Relaxed structures: Ga4AlP2As3

One point defect at a time was put into Ga4AlP2As3: As-on-Al antisite; P-on-Ga antisite (site 4 of 4). The perfect cell has 50 atoms. Its lattice was held, and the atoms relaxed.

Ga4AlP2As3 (Imm2), relaxed in HSE06:
{"group": "Imm2", "cell": {"a": 3.959, "b": 3.959, "c": 27.953}, "sites": [["Al", "2a", 0, 0, 0.8042], ["As", "2b", 0, 0.5, 0.15], ["As", "2b", 0, 0.5, 0.5472], ["As", "2b", 0, 0.5, 0.7529], ["Ga", "2a", 0, 0, 0.2014], ["Ga", "2a", 0, 0, 0.4], ["Ga", "2a", 0, 0, 0.5986], ["Ga", "2a", 0, 0, 0.9958], ["P", "2b", 0, 0.5, 0.3519], ["P", "2b", 0, 0.5, 0.9479]]}

A neutral As-on-Al antisite in Ga4AlP2As3 (Imm2), 50-atom cell, relaxed in HSE06:
50
Lattice="3.9593 -7.9178 0 7.9186 3.9589 0 -1.9797 -5.9383 13.9767" pbc="T T T"
As 3.957 -5.948 1.322
As 7.919 -5.938 1.301
As 3.953 -1.98 1.32
As 7.925 -1.979 1.32
As 7.921 1.989 1.322
Ga 5.942 -5.946 2.737
Ga 5.939 -1.979 2.74
Ga 5.936 1.987 2.737
Ga 1.982 -1.977 2.757
Ga 9.896 -1.981 2.757
As 5.943 -7.912 4.19
As 1.98 -3.959 4.191
As 5.936 -3.964 4.169
As 9.894 -3.964 4.19
As 5.942 0.005 4.169
Ga 3.959 -7.918 5.621
Ga 7.935 -7.892 5.608
Ga 3.971 -3.991 5.61
Ga 7.902 -3.985 5.608
Ga -0.011 -3.927 5.61
As 3.937 -1.984 7.01
As 7.941 -1.975 7.01
As 3.972 -9.887 7.071
As 3.947 -5.949 7.071
As 7.919 -5.938 7.072
Al 5.95 -9.924 8.516
Al 1.985 -9.805 8.501
Al 5.934 -6.031 8.501
Al 1.969 -5.912 8.516
As 5.939 -1.979 8.567
P 5.944 -7.974 9.847
P 1.975 -7.862 9.847
P 9.898 -7.708 9.9
P 5.939 -4.168 9.9
P 1.98 -3.959 9.851
Ga 3.957 -11.844 11.195
Ga 3.959 -7.918 11.187
Ga 7.92 -7.892 11.194
Ga 3.962 -3.991 11.195
Ga 7.918 -3.985 11.194
P 3.966 -9.885 12.541
P 7.932 -9.899 12.502
P 3.952 -5.951 12.541
P -0.013 -5.936 12.502
P 7.919 -5.938 12.556
Ga 5.939 -1.979 13.849
Ga 1.984 -9.905 13.872
Ga 5.956 -9.888 13.85
Ga 1.963 -5.947 13.85
Ga 5.935 -5.93 13.872

A neutral As-on-Al antisite in Ga4AlP2As3 (Imm2), 50-atom cell, relaxed in PBEsol:
50
Lattice="3.9459 -7.8907 0 7.8919 3.9454 0 -1.973 -5.918 13.9054" pbc="T T T"
As 3.942 -5.927 1.312
As 7.892 -5.918 1.293
As 3.941 -1.974 1.31
As 7.897 -1.971 1.31
As 7.896 1.982 1.312
Ga 5.921 -5.926 2.72
Ga 1.976 -1.971 2.74
Ga 5.919 -1.973 2.723
Ga 9.861 -1.974 2.74
Ga 5.916 1.981 2.72
As 5.916 -3.951 4.144
As 5.922 0.005 4.144
As 5.922 -7.886 4.165
As 9.861 -3.95 4.165
As 1.973 -3.945 4.165
Ga 3.946 -7.891 5.589
Ga 7.907 -7.866 5.575
Ga 3.956 -3.976 5.577
Ga 7.877 -3.97 5.575
Ga -0.01 -3.915 5.577
As 3.958 -9.854 7.031
As 3.933 -5.927 7.031
As 7.892 -5.918 7.031
As 3.912 -1.977 6.967
As 7.926 -1.969 6.967
Al 5.927 -9.887 8.477
Al 1.978 -9.784 8.459
Al 5.914 -5.997 8.459
Al 1.965 -5.895 8.477
As 5.919 -1.973 8.524
P 5.922 -7.937 9.805
P 1.97 -7.844 9.805
P 1.973 -3.945 9.812
P 9.864 -7.709 9.861
P 5.92 -4.127 9.861
Ga 3.947 -11.812 11.146
Ga 0.005 -7.911 11.145
Ga 3.946 -7.891 11.135
Ga 7.887 -7.87 11.145
Ga 3.945 -3.97 11.146
P 7.902 -9.864 12.446
P -0.01 -5.917 12.446
P 3.951 -9.854 12.475
P 3.941 -5.927 12.475
P 7.892 -5.918 12.487
Ga 1.976 -9.872 13.796
Ga 5.931 -9.855 13.779
Ga 1.961 -5.927 13.779
Ga 5.916 -5.909 13.796
Ga 5.919 -1.973 13.779

A neutral As-on-Al antisite in Ga4AlP2As3 (Imm2), 50-atom cell, relaxed in r2SCAN:
50
Lattice="3.9522 -7.9034 0 7.9043 3.9517 0 -1.9761 -5.9276 13.9416" pbc="T T T"
As 3.949 -5.937 1.319
As 7.904 -5.928 1.301
As 3.947 -1.977 1.318
As 7.909 -1.975 1.318
As 7.907 1.985 1.319
Ga 5.931 -5.934 2.729
Ga 1.979 -1.974 2.748
Ga 5.928 -1.976 2.734
Ga 9.878 -1.978 2.748
Ga 5.926 1.983 2.729
As 5.93 -7.898 4.175
As 1.976 -3.952 4.174
As 5.926 -3.957 4.157
As 9.878 -3.957 4.175
As 5.931 0.005 4.157
Ga 3.952 -7.903 5.603
Ga 7.918 -7.878 5.588
Ga 3.961 -3.983 5.59
Ga 7.891 -3.977 5.588
Ga -0.009 -3.92 5.59
As 3.962 -9.87 7.047
As 3.942 -5.937 7.047
As 7.904 -5.928 7.047
As 3.915 -1.98 6.98
As 7.941 -1.972 6.98
Al 5.935 -9.903 8.492
Al 1.979 -9.796 8.477
Al 5.925 -6.01 8.477
Al 1.97 -5.903 8.492
As 5.928 -1.976 8.538
P 5.933 -7.954 9.824
P 1.972 -7.853 9.824
P 1.976 -3.952 9.829
P 9.88 -7.701 9.889
P 5.929 -4.154 9.889
Ga 3.953 -11.826 11.174
Ga 3.952 -7.903 11.163
Ga 7.902 -7.88 11.173
Ga 3.952 -3.981 11.174
Ga 7.907 -3.975 11.173
P 3.96 -9.868 12.513
P 7.916 -9.881 12.478
P -0.011 -5.926 12.478
P 3.945 -5.939 12.513
P 7.904 -5.928 12.527
Ga 1.98 -9.887 13.839
Ga 5.943 -9.87 13.82
Ga 1.962 -5.936 13.82
Ga 5.924 -5.92 13.839
Ga 5.928 -1.976 13.818

A neutral P-on-Ga antisite (site 4 of 4) in Ga4AlP2As3 (Imm2), 50-atom cell, relaxed in HSE06:
50
Lattice="3.9593 -7.9178 0 7.9186 3.9589 0 -1.9797 -5.9383 13.9767" pbc="T T T"
As 3.956 -5.935 1.325
As 7.939 -5.941 1.286
As 3.962 -1.983 1.325
As 7.919 -1.979 1.326
As 7.898 1.982 1.286
Ga 5.956 -5.932 2.734
Ga 1.963 -1.986 2.734
Ga 5.941 -1.973 2.764
Ga 9.896 -1.986 2.764
Ga 5.939 1.979 2.75
As 5.939 -7.918 4.17
As 1.966 -3.958 4.191
As 5.952 -3.96 4.191
As 9.895 -3.968 4.203
As 5.943 0.009 4.203
Ga 3.97 -7.931 5.622
Ga 7.908 -7.904 5.622
Ga 3.959 -3.959 5.609
Ga 0 -3.964 5.654
Ga 7.918 -3.954 5.654
As 3.952 -5.941 7.047
As 3.967 -1.977 7.047
As 3.982 -9.899 7.091
As 7.896 -5.937 7.091
As 7.919 -1.979 7.115
Al 1.98 -9.897 8.494
Al 5.982 -9.89 8.512
Al 2.01 -5.956 8.519
Al 5.896 -5.945 8.512
Al 5.908 -1.962 8.519
P 1.956 -7.934 9.839
P 5.939 -7.918 9.836
P 9.922 -7.901 9.839
P 2.054 -3.964 9.853
P 5.865 -3.954 9.853
Ga 3.95 -8.02 11.169
Ga 7.928 -7.816 11.169
Ga 0.026 -3.982 11.198
P 3.959 -3.959 11.248
Ga 7.893 -3.935 11.198
P 3.964 -9.951 12.527
P 7.92 -9.74 12.495
P 3.958 -6.096 12.495
P 0 -5.938 12.528
P 7.913 -5.885 12.527
Ga 5.956 -9.878 13.842
Ga 1.997 -5.964 13.841
Ga 5.922 -5.958 13.842
Ga 5.921 -1.954 13.841
Ga 1.98 -9.897 13.86

A neutral P-on-Ga antisite (site 4 of 4) in Ga4AlP2As3 (Imm2), 50-atom cell, relaxed in PBEsol:
50
Lattice="3.9459 -7.8907 0 7.8919 3.9454 0 -1.973 -5.918 13.9054" pbc="T T T"
As 3.941 -5.92 1.307
As 7.904 -5.918 1.294
As 3.951 -1.971 1.307
As 7.892 -1.973 1.304
As 7.88 1.973 1.294
Ga 5.924 -5.915 2.725
Ga 1.968 -1.976 2.725
Ga 5.922 -1.967 2.74
Ga 9.862 -1.979 2.74
Ga 5.919 1.973 2.74
As 5.919 -7.891 4.154
As 1.964 -3.946 4.164
As 5.928 -3.944 4.164
As 9.861 -3.95 4.176
As 5.923 0.005 4.176
Ga 3.952 -7.901 5.595
Ga 7.885 -7.88 5.595
Ga 0.002 -3.95 5.616
Ga 3.946 -3.945 5.581
Ga 7.89 -3.941 5.616
As 3.963 -9.866 7.048
As 3.941 -5.917 7.014
As 7.875 -5.915 7.048
As 3.951 -1.974 7.014
As 7.892 -1.973 7.065
Al 1.973 -9.863 8.458
Al 5.948 -9.86 8.471
Al 1.994 -5.929 8.476
Al 5.89 -5.921 8.471
Al 5.898 -1.962 8.476
P 1.961 -7.901 9.797
P 5.919 -7.891 9.795
P 9.877 -7.88 9.797
P 2.001 -3.949 9.807
P 5.891 -3.942 9.807
Ga 3.941 -7.953 11.115
Ga -0.005 -7.878 11.143
Ga 7.897 -7.828 11.115
Ga 0.005 -3.958 11.143
P 3.946 -3.945 11.173
P 7.891 -9.77 12.443
P 3.947 -6.012 12.443
P 3.945 -9.892 12.459
P 0 -5.918 12.461
P 7.892 -5.89 12.459
Ga 1.973 -9.863 13.786
Ga 5.921 -9.858 13.773
Ga 1.978 -5.925 13.775
Ga 5.917 -5.923 13.773
Ga 5.914 -1.966 13.775

A neutral P-on-Ga antisite (site 4 of 4) in Ga4AlP2As3 (Imm2), 50-atom cell, relaxed in r2SCAN:
50
Lattice="3.9522 -7.9034 0 7.9043 3.9517 0 -1.9761 -5.9276 13.9416" pbc="T T T"
As 3.951 -5.926 1.32
As 7.917 -5.929 1.299
As 3.953 -1.978 1.32
As 7.904 -1.976 1.321
As 7.892 1.977 1.299
Ga 5.937 -5.923 2.737
Ga 1.967 -1.98 2.737
Ga 5.928 1.976 2.747
Ga 5.929 -1.97 2.753
Ga 9.88 -1.982 2.753
As 5.928 -7.903 4.167
As 1.969 -3.952 4.178
As 5.935 -3.951 4.178
As 9.877 -3.957 4.186
As 5.931 0.005 4.186
Ga 3.957 -7.911 5.607
Ga 7.899 -7.896 5.607
Ga 0.002 -3.954 5.626
Ga 3.952 -3.952 5.598
Ga 7.902 -3.949 5.626
As 3.948 -5.928 7.034
As 3.957 -1.976 7.034
As 3.965 -9.88 7.06
As 7.891 -5.927 7.06
As 7.904 -1.976 7.073
Al 1.976 -9.879 8.474
Al 5.952 -9.873 8.482
Al 1.993 -5.941 8.487
Al 5.904 -5.933 8.482
Al 5.912 -1.963 8.487
P 1.967 -7.914 9.816
P 5.928 -7.903 9.813
P 9.889 -7.893 9.816
P 1.99 -3.955 9.812
P 5.914 -3.948 9.812
Ga 3.949 -7.97 11.146
Ga 7.907 -7.837 11.146
Ga -0.003 -7.888 11.17
Ga 0.003 -3.967 11.17
P 3.952 -3.952 11.196
P 3.953 -9.913 12.495
P 7.904 -9.76 12.494
P 3.953 -6.047 12.494
P 0 -5.928 12.496
P 7.904 -5.894 12.495
Ga 1.976 -9.879 13.827
Ga 5.931 -9.869 13.819
Ga 1.981 -5.941 13.82
Ga 5.926 -5.938 13.819
Ga 5.923 -1.962 13.82
